SrAuGe3 (I4mm)

SrAuGe3 was built from SrPdGe3 (I4mm) by replacing Pd by Au.

Structure relaxed by PBEsol in a DFT program. Relaxed separately: the hybrid HSE06, the machine-learned potential PET-OMAD-S and r2SCAN.

Computing times, on virtual CPUs of a shared AMD EPYC server
Method | k-points | One run
PBEsol | 9×9×9 | 38 s on 1 CPU
r2SCAN | 9×9×9 | 44 s on 1 CPU
HSE06 | 7×7×7 | 93 s on 4 CPUs
PET-OMAD-S | n/a | under 1 s on 1 CPU
One run is the wall time to compute the 5-atom cell from scratch, at fixed geometry with those k-points, plus any analysis of its bands, orbitals and charges, which differs between methods.

PBEsol: This metal's shear constants change too much with the k-mesh or smearing to give. HSE06 tends to make a metal's bands too wide and its moments too large, so a GGA is often nearer to measurement. The density of states is a broadened average over interpolated bands, and can be 20% or more from the value at the Fermi level itself.

Property | Method and value
Formation energy (eV/atom) | PBEsol gives −0.461, HSE06 gives −0.388, PET-OMAD-S gives −0.468, r2SCAN gives −0.412
Volume per atom (Å³) | PBEsol gives 21.25, HSE06 gives 21.68, PET-OMAD-S gives 21.22, r2SCAN gives 21.68
Bulk modulus (GPa) | PBEsol gives 75, HSE06 gives 72, PET-OMAD-S gives 70, r2SCAN gives 74
Density of states at E_F (states/eV per atom) | PBEsol gives 0.25, HSE06 gives 0.19, r2SCAN gives 0.23
Highest phonon at Γ (cm⁻¹) | PBEsol gives 220, HSE06 gives 222, PET-OMAD-S gives 216, r2SCAN gives 220

It has no band gap in PBEsol. It has none in HSE06 either.

At 0 K, PBEsol finds no imaginary vibration at the zone centre.

The crystal is tetragonal (I4mm). Its primitive cell in POSCAR format:
SrAuGe3
1.0
-4.5649 0 0
0 4.5649 0
2.2825 -2.2825 -5.0978
Ge Sr Au
3 1 1
Direct
0.392 0.392 0.784
0.7596 0.2596 0.5193
0.2596 0.7596 0.5193
0.004 0.004 0.0079
0.6396 0.6396 0.2791